Crystal record: MgSnSeTe (P-6m2)

This crystal was built from CdSnSeTe (P-6m2; itself made from GaSe by substitution) by replacing Cd by Mg.

r2SCAN+D3(BJ): meta-GGA DFT (VASP), gave the structure
rev-vdW-DF2: plane-wave DFT (Quantum ESPRESSO), relaxed for itself

Computing times, on virtual CPUs of a shared Intel Xeon server
Method | k-points | One run
r2SCAN+D3(BJ) (VASP) | 9×9×2 | not given
r2SCAN+D3(BJ) (GPAW) | 9×9×2 | 2.5 min on 8 CPUs
rev-vdW-DF2 (Quantum ESPRESSO) | 9×9×2 | not given
One run is the wall time to compute the 8-atom cell from scratch, at fixed geometry with those k-points, plus any analysis of its bands, orbitals and charges, which differs between methods.

An atom moved by 1.1 Å as the cell relaxed, so its bonds may not be those that it was built with. A machine-learned potential finds that this structure, once disturbed, distorts and gains at least 105 meV per atom. The density of states is a broadened average over interpolated bands, and can be 20% or more from the value at the Fermi level itself.

Formation energy (eV/atom): r2SCAN+D3(BJ) gives −0.473, rev-vdW-DF2 gives −0.452
Volume per atom (Å³): r2SCAN+D3(BJ) gives 35.39, rev-vdW-DF2 gives 35.69
Density of states at E_F (states/eV per atom): r2SCAN+D3(BJ) gives 0.51, rev-vdW-DF2 gives 0.58

It has no band gap in r2SCAN+D3(BJ).

data_MgSnSeTe
_symmetry_space_group_name_H-M 'P-6m2'
_symmetry_Int_Tables_number 187
_cell_length_a 4.465
_cell_length_b 4.465
_cell_length_c 16.398
_cell_angle_alpha 90
_cell_angle_beta 90
_cell_angle_gamma 120
loop_
_atom_site_label
_atom_site_fract_x
_atom_site_fract_y
_atom_site_fract_z
Se1 0.6667 0.3333 0.1776
Mg1 0.6667 0.3333 0.3412
Sn1 0 0 0.1058
Te1 0.3333 0.6667 0.3892